Relaxed structures: RuCuAl2

Films of RuCuAl2 with (110) faces were cut to different thicknesses. Each has the bulk's composition, and bare surfaces. Indices refer to the conventional cell of the ordered crystal (Cmme). The in-plane lattice was held at the bulk's, and all atoms relaxed.

The (110) surface of RuCuAl2 (Cmme), 4.3 Å film, relaxed in PBE (VASP):
8
Lattice="4.8366 0 0 0 5.1617 0 0 0 15.1686" pbc="T T F"
Al 1.823 1.107 6.385
Al 4.217 2.719 6.421
Cu 4.159 0.009 6.476
Ru 1.799 3.682 6.746
Ru 0.341 1.479 8.422
Al 2.76 2.443 8.747
Cu 2.818 5.153 8.693
Al 0.317 4.054 8.784

The (110) surface of RuCuAl2 (Cmme), 6.5 Å film, relaxed in PBE (VASP):
12
Lattice="4.8366 0 0 0 5.1617 0 0 0 17.3372" pbc="T T F"
Al 4.229 2.618 6.415
Al 1.809 1.009 6.461
Cu 4.176 5.12 6.508
Ru 1.765 3.583 6.654
Cu 2.815 0.006 8.669
Ru 0.396 1.531 8.669
Al 2.815 2.542 8.669
Al 0.396 4.133 8.669
Ru 3.864 3.583 10.683
Cu 1.453 5.12 10.829
Al 3.82 1.009 10.876
Al 1.4 2.618 10.922

The (110) surface of RuCuAl2 (Cmme), 8.7 Å film, relaxed in PBE (VASP):
16
Lattice="4.8366 0 0 0 5.1617 0 0 0 19.5058" pbc="T T F"
Al 1.811 1.171 6.447
Al 4.217 2.783 6.411
Cu 4.168 0.108 6.53
Ru 1.753 3.752 6.652
Ru 0.385 1.663 8.609
Cu 2.787 0.096 8.669
Al 2.822 2.667 8.659
Al 0.371 4.249 8.746
Al 3.91 0.912 10.759
Al 1.459 2.495 10.847
Cu 1.494 5.066 10.836
Ru 3.896 3.499 10.897
Ru 2.528 1.41 12.854
Cu 0.113 5.054 12.975
Al 0.064 2.378 13.095
Al 2.47 3.99 13.059
